Crystal record: ZrSc3InGa (P3m1)

ZrSc3InGa was modelled from Sc4InGa (P-6m2; itself made from Ni2In by substitution) by replacing 25% of the Sc by Zr in an ordered pattern.

PBE: plane-wave DFT (GPAW), gave the structure
MACE-MPA-0: machine-learned potential, relaxed for itself

Computing times, on virtual CPUs of a shared server
Method | k-points | One run
PBE (GPAW) | 8×8×6 | 5.5 min on 2 CPUs
MACE-MPA-0 | n/a | under 1 s on 1 CPU
One run is the wall time to compute the 6-atom cell from scratch, at fixed geometry with those k-points, plus any analysis of its bands, orbitals and charges, which differs between methods.

The density of states is a broadened average over interpolated bands, and can be 20% or more from the value at the Fermi level itself.

Property | Method and value
Formation energy (eV/atom) | PBE gives −0.394, MACE-MPA-0 gives −0.390
Volume per atom (Å³) | PBE gives 21.66, MACE-MPA-0 gives 21.75
Bulk modulus (GPa) | MACE-MPA-0 gives 71
Density of states within 0.4 eV of E_F (states/eV per atom) | PBE gives 1.09

It has no band gap in PBE, and the states at the Fermi level are mainly Sc d and Zr d.

At 0 K, MACE-MPA-0 finds no imaginary vibration in a supercell of 48 atoms. Its PBE energy of mixing from Sc4InGa and Zr4InGa in the P-6m2 structure is +8 meV/atom.

Trigonal, P3m1 (No. 156), with a = 4.937 Å, c = 6.155 Å
Zr 1a (0, 0, 0.256)
Sc 1a (0, 0, 0.745), 1c (2/3, 1/3, 0.498), 1b (1/3, 2/3, 0.006)
Ga 1b (1/3, 2/3, 0.496)
In 1c (2/3, 1/3, 0.000)